Relaxed structures: TaNbSi2P2

In TaNbSi2P2, one P atom in 16 (next to 4 Nb, 4 P and 1 Ta) was replaced by C, S or As. All runs used one cell of 48 atoms, in which the atoms and the lattice relaxed.

TaNbSi2P2 (P4mm), relaxed in r2SCAN+SOC:
{"group": "P4mm", "cell": {"a": 3.426, "c": 7.733}, "sites": [["Nb", "1b", 0.5, 0.5, 0.4711], ["P", "1a", 0, 0, 0.3425], ["P", "1b", 0.5, 0.5, 0.127], ["Si", "2c", 0, 0.5, 0.7361], ["Ta", "1a", 0, 0, 0]]}

TaNbSi2P2 (P4mm), relaxed in HSEsol:
{"group": "P4mm", "cell": {"a": 3.391, "c": 7.66}, "sites": [["Nb", "1b", 0.5, 0.5, 0.4706], ["P", "1a", 0, 0, 0.341], ["P", "1b", 0.5, 0.5, 0.1297], ["Si", "2c", 0, 0.5, 0.7355], ["Ta", "1a", 0, 0, 0.0005]]}

TaNbSi2P2 (P4mm), relaxed in HSE06:
{"group": "P4mm", "cell": {"a": 3.411, "c": 7.698}, "sites": [["Nb", "1b", 0.5, 0.5, 0.4705], ["P", "1a", 0, 0, 0.3412], ["P", "1b", 0.5, 0.5, 0.1295], ["Si", "2c", 0, 0.5, 0.7354], ["Ta", "1a", 0, 0, 0.0006]]}

C substituting for P (next to 4 Nb, 4 P and 1 Ta) in TaNbSi2P2 (P4mm), 1 in 16, relaxed in r2SCAN (doubtful: the result may have an error that comes from the set-up or the analysis):
{"group": "I4mm", "cell": {"a": 9.646, "c": 15.504}, "sites": [["C", "2a", 0, 0, 0.2915], ["Nb", "8d", 0, 0.2391, 0.2651], ["Nb", "8d", 0, 0.251, 0.7654], ["P", "2a", 0, 0, 0.8298], ["P", "4b", 0, 0.5, 0.3295], ["P", "8c", 0.2486, 0.2486, 0.3292], ["P", "8d", 0, 0.2477, 0.4378], ["P", "8d", 0, 0.2503, 0.9371], ["Si", "8c", 0.1246, 0.1246, 0.1308], ["Si", "8c", 0.125, 0.125, 0.6326], ["Si", "16e", 0.1244, 0.3745, 0.1336], ["Ta", "2a", 0, 0, 0], ["Ta", "2a", 0, 0, 0.5009], ["Ta", "4b", 0, 0.5, 0.001], ["Ta", "8c", 0.2496, 0.2496, 0.0012]]}

C substituting for P (next to 4 Nb, 4 P and 1 Ta) in TaNbSi2P2 (P4mm), 1 in 16, relaxed in PBEsol (doubtful: the result may have an error that comes from the set-up or the analysis):
{"group": "I4mm", "cell": {"a": 9.573, "c": 15.421}, "sites": [["C", "2a", 0, 0, 0.2925], ["Nb", "8d", 0, 0.2394, 0.2655], ["Nb", "8d", 0, 0.2506, 0.7653], ["P", "2a", 0, 0, 0.8304], ["P", "4b", 0, 0.5, 0.3299], ["P", "8c", 0.2489, 0.2489, 0.33], ["P", "8d", 0, 0.2483, 0.4368], ["P", "8d", 0, 0.2502, 0.936], ["Si", "8c", 0.1247, 0.1247, 0.1311], ["Si", "8c", 0.1249, 0.1249, 0.6324], ["Si", "16e", 0.1244, 0.3745, 0.1339], ["Ta", "2a", 0, 0, 0.5], ["Ta", "2a", 0, 0, 0.9999], ["Ta", "4b", 0, 0.5, 0.0009], ["Ta", "8c", 0.2495, 0.2495, 0.0011]]}

C substituting for P (next to 4 Nb, 4 P and 1 Ta) in TaNbSi2P2 (P4mm), 1 in 16, relaxed in r2SCAN+SOC (doubtful: the result may have an error that comes from the set-up or the analysis):
{"group": "I4mm", "cell": {"a": 9.644, "c": 15.502}, "sites": [["C", "2a", 0, 0, 0.2912], ["Nb", "8d", 0, 0.2391, 0.2651], ["Nb", "8d", 0, 0.251, 0.7654], ["P", "2a", 0, 0, 0.8298], ["P", "4b", 0, 0.5, 0.3295], ["P", "8c", 0.2486, 0.2486, 0.3292], ["P", "8d", 0, 0.2476, 0.4378], ["P", "8d", 0, 0.2503, 0.9371], ["Si", "8c", 0.1247, 0.1247, 0.1308], ["Si", "8c", 0.125, 0.125, 0.6326], ["Si", "16e", 0.1244, 0.3745, 0.1336], ["Ta", "2a", 0, 0, 0], ["Ta", "2a", 0, 0, 0.501], ["Ta", "4b", 0, 0.5, 0.001], ["Ta", "8c", 0.2496, 0.2496, 0.0012]]}

C substituting for P (next to 4 Nb, 4 P and 1 Ta) in TaNbSi2P2 (P4mm), 1 in 16, relaxed in HSE06 (doubtful: the result may have an error that comes from the set-up or the analysis):
{"group": "I4mm", "cell": {"a": 9.606, "c": 15.426}, "sites": [["C", "2a", 0, 0, 0.2893], ["Nb", "8d", 0, 0.2393, 0.2654], ["Nb", "8d", 0, 0.251, 0.7657], ["P", "2a", 0, 0, 0.8302], ["P", "4b", 0, 0.5, 0.3298], ["P", "8c", 0.2488, 0.2488, 0.3295], ["P", "8d", 0, 0.2478, 0.4372], ["P", "8d", 0, 0.2502, 0.9362], ["Si", "8c", 0.1247, 0.1247, 0.1312], ["Si", "8c", 0.1249, 0.1249, 0.6328], ["Si", "16e", 0.1245, 0.3745, 0.1339], ["Ta", "2a", 0, 0, 0], ["Ta", "2a", 0, 0, 0.5006], ["Ta", "4b", 0, 0.5, 0.0008], ["Ta", "8c", 0.2494, 0.2494, 0.001]]}

S substituting for P (next to 4 Nb, 4 P and 1 Ta) in TaNbSi2P2 (P4mm), 1 in 16, relaxed in r2SCAN:
{"group": "I4mm", "cell": {"a": 9.704, "c": 15.455}, "sites": [["Nb", "8d", 0, 0.2501, 0.7641], ["Nb", "8d", 0, 0.2505, 0.2647], ["P", "2a", 0, 0, 0.8283], ["P", "4b", 0, 0.5, 0.3285], ["P", "8c", 0.2496, 0.2496, 0.8286], ["P", "8d", 0, 0.2496, 0.9367], ["P", "8d", 0, 0.253, 0.4377], ["S", "2a", 0, 0, 0.3253], ["Si", "8c", 0.1248, 0.1248, 0.6314], ["Si", "8c", 0.1252, 0.1252, 0.1317], ["Si", "16e", 0.1249, 0.3749, 0.1323], ["Ta", "2a", 0, 0, 0.4986], ["Ta", "2a", 0, 0, 0], ["Ta", "4b", 0, 0.5, 0.0004], ["Ta", "8c", 0.2495, 0.2495, 0.0001]]}

S substituting for P (next to 4 Nb, 4 P and 1 Ta) in TaNbSi2P2 (P4mm), 1 in 16, relaxed in PBEsol:
{"group": "I4mm", "cell": {"a": 9.622, "c": 15.389}, "sites": [["Nb", "8d", 0, 0.25, 0.2648], ["Nb", "8d", 0, 0.2501, 0.7642], ["P", "2a", 0, 0, 0.8291], ["P", "4b", 0, 0.5, 0.3294], ["P", "8c", 0.2495, 0.2495, 0.8294], ["P", "8d", 0, 0.2496, 0.9355], ["P", "8d", 0, 0.253, 0.4366], ["S", "2a", 0, 0, 0.3264], ["Si", "8c", 0.1248, 0.1248, 0.6315], ["Si", "8c", 0.1251, 0.1251, 0.1319], ["Si", "16e", 0.1249, 0.3748, 0.1325], ["Ta", "2a", 0, 0, 0.4984], ["Ta", "2a", 0, 0, 0.9999], ["Ta", "4b", 0, 0.5, 0.0004], ["Ta", "8c", 0.2495, 0.2495, 0]]}

S substituting for P (next to 4 Nb, 4 P and 1 Ta) in TaNbSi2P2 (P4mm), 1 in 16, relaxed in r2SCAN+SOC:
{"group": "I4mm", "cell": {"a": 9.702, "c": 15.455}, "sites": [["Nb", "8d", 0, 0.2501, 0.7641], ["Nb", "8d", 0, 0.2505, 0.2647], ["P", "2a", 0, 0, 0.8282], ["P", "4b", 0, 0.5, 0.3285], ["P", "8c", 0.2496, 0.2496, 0.8286], ["P", "8d", 0, 0.2496, 0.9368], ["P", "8d", 0, 0.2529, 0.4378], ["S", "2a", 0, 0, 0.3253], ["Si", "8c", 0.1248, 0.1248, 0.6314], ["Si", "8c", 0.1251, 0.1251, 0.1317], ["Si", "16e", 0.1249, 0.3749, 0.1323], ["Ta", "2a", 0, 0, 0.4986], ["Ta", "2a", 0, 0, 0], ["Ta", "4b", 0, 0.5, 0.0004], ["Ta", "8c", 0.2495, 0.2495, 0.0001]]}

S substituting for P (next to 4 Nb, 4 P and 1 Ta) in TaNbSi2P2 (P4mm), 1 in 16, relaxed in HSE06:
{"group": "I4mm", "cell": {"a": 9.662, "c": 15.377}, "sites": [["Nb", "8d", 0, 0.25, 0.7645], ["Nb", "8d", 0, 0.2503, 0.2652], ["P", "2a", 0, 0, 0.8293], ["P", "4b", 0, 0.5, 0.3295], ["P", "8c", 0.2496, 0.2496, 0.8295], ["P", "8d", 0, 0.2497, 0.9352], ["P", "8d", 0, 0.2531, 0.4363], ["S", "2a", 0, 0, 0.3261], ["Si", "8c", 0.1248, 0.1248, 0.6316], ["Si", "8c", 0.1251, 0.1251, 0.132], ["Si", "16e", 0.1249, 0.3749, 0.1326], ["Ta", "2a", 0, 0, 0.4978], ["Ta", "2a", 0, 0, 0.9995], ["Ta", "4b", 0, 0.5, 0.0001], ["Ta", "8c", 0.2495, 0.2495, 0.9998]]}

As substituting for P (next to 4 Nb, 4 P and 1 Ta) in TaNbSi2P2 (P4mm), 1 in 16, relaxed in r2SCAN:
{"group": "I4mm", "cell": {"a": 9.704, "c": 15.487}, "sites": [["As", "2a", 0, 0, 0.3291], ["Nb", "8d", 0, 0.2499, 0.7644], ["Nb", "8d", 0, 0.2531, 0.2638], ["P", "2a", 0, 0, 0.8287], ["P", "4b", 0, 0.5, 0.3287], ["P", "8c", 0.2497, 0.2497, 0.8284], ["P", "8d", 0, 0.25, 0.9366], ["P", "8d", 0, 0.2502, 0.437], ["Si", "8c", 0.1251, 0.1251, 0.6325], ["Si", "8c", 0.1252, 0.1252, 0.1321], ["Si", "16e", 0.1247, 0.3749, 0.6317], ["Ta", "2a", 0, 0, 0.0002], ["Ta", "2a", 0, 0, 0.5021], ["Ta", "4b", 0, 0.5, 0.4999], ["Ta", "8c", 0.2499, 0.2499, 0.5]]}

As substituting for P (next to 4 Nb, 4 P and 1 Ta) in TaNbSi2P2 (P4mm), 1 in 16, relaxed in PBEsol:
{"group": "I4mm", "cell": {"a": 9.627, "c": 15.418}, "sites": [["As", "2a", 0, 0, 0.3296], ["Nb", "8d", 0, 0.2499, 0.7645], ["Nb", "8d", 0, 0.2532, 0.2638], ["P", "2a", 0, 0, 0.8293], ["P", "4b", 0, 0.5, 0.3294], ["P", "8c", 0.2497, 0.2497, 0.829], ["P", "8d", 0, 0.2499, 0.9355], ["P", "8d", 0, 0.2503, 0.436], ["Si", "8c", 0.1251, 0.1251, 0.6326], ["Si", "8c", 0.1252, 0.1252, 0.1323], ["Si", "16e", 0.1247, 0.3749, 0.6318], ["Ta", "2a", 0, 0, 0.0002], ["Ta", "2a", 0, 0, 0.5021], ["Ta", "4b", 0, 0.5, 0.4998], ["Ta", "8c", 0.25, 0.25, 0.4999]]}

As substituting for P (next to 4 Nb, 4 P and 1 Ta) in TaNbSi2P2 (P4mm), 1 in 16, relaxed in r2SCAN+SOC:
{"group": "I4mm", "cell": {"a": 9.703, "c": 15.486}, "sites": [["As", "2a", 0, 0, 0.3291], ["Nb", "8d", 0, 0.2499, 0.7644], ["Nb", "8d", 0, 0.2531, 0.2637], ["P", "2a", 0, 0, 0.8287], ["P", "4b", 0, 0.5, 0.3287], ["P", "8c", 0.2497, 0.2497, 0.8284], ["P", "8d", 0, 0.25, 0.9366], ["P", "8d", 0, 0.2502, 0.437], ["Si", "8c", 0.1251, 0.1251, 0.6324], ["Si", "8c", 0.1252, 0.1252, 0.132], ["Si", "16e", 0.1247, 0.3749, 0.6316], ["Ta", "2a", 0, 0, 0.0002], ["Ta", "2a", 0, 0, 0.5021], ["Ta", "4b", 0, 0.5, 0.4999], ["Ta", "8c", 0.2499, 0.2499, 0.5]]}

As substituting for P (next to 4 Nb, 4 P and 1 Ta) in TaNbSi2P2 (P4mm), 1 in 16, relaxed in HSEsol:
{"group": "I4mm", "cell": {"a": 9.604, "c": 15.338}, "sites": [["As", "2a", 0, 0, 0.3297], ["Nb", "8d", 0, 0.2499, 0.7647], ["Nb", "8d", 0, 0.253, 0.264], ["P", "2a", 0, 0, 0.8295], ["P", "4b", 0, 0.5, 0.3295], ["P", "8c", 0.2497, 0.2497, 0.8292], ["P", "8d", 0, 0.25, 0.9352], ["P", "8d", 0, 0.2503, 0.4356], ["Si", "8c", 0.1251, 0.1251, 0.6327], ["Si", "8c", 0.1252, 0.1252, 0.1323], ["Si", "16e", 0.1247, 0.3749, 0.6319], ["Ta", "2a", 0, 0, 0], ["Ta", "2a", 0, 0, 0.5018], ["Ta", "4b", 0, 0.5, 0.4996], ["Ta", "8c", 0.25, 0.25, 0.4997]]}

As substituting for P (next to 4 Nb, 4 P and 1 Ta) in TaNbSi2P2 (P4mm), 1 in 16, relaxed in HSE06:
{"group": "I4mm", "cell": {"a": 9.662, "c": 15.414}, "sites": [["As", "2a", 0, 0, 0.3296], ["Nb", "8d", 0, 0.2498, 0.7647], ["Nb", "8d", 0, 0.253, 0.2641], ["P", "2a", 0, 0, 0.8294], ["P", "4b", 0, 0.5, 0.3294], ["P", "8c", 0.2497, 0.2497, 0.8291], ["P", "8d", 0, 0.25, 0.9353], ["P", "8d", 0, 0.2502, 0.4357], ["Si", "8c", 0.1251, 0.1251, 0.6328], ["Si", "8c", 0.1252, 0.1252, 0.1324], ["Si", "16e", 0.1247, 0.3749, 0.6319], ["Ta", "2a", 0, 0, 0.5019], ["Ta", "2a", 0, 0, 0.9999], ["Ta", "4b", 0, 0.5, 0.4995], ["Ta", "8c", 0.2499, 0.2499, 0.4997]]}
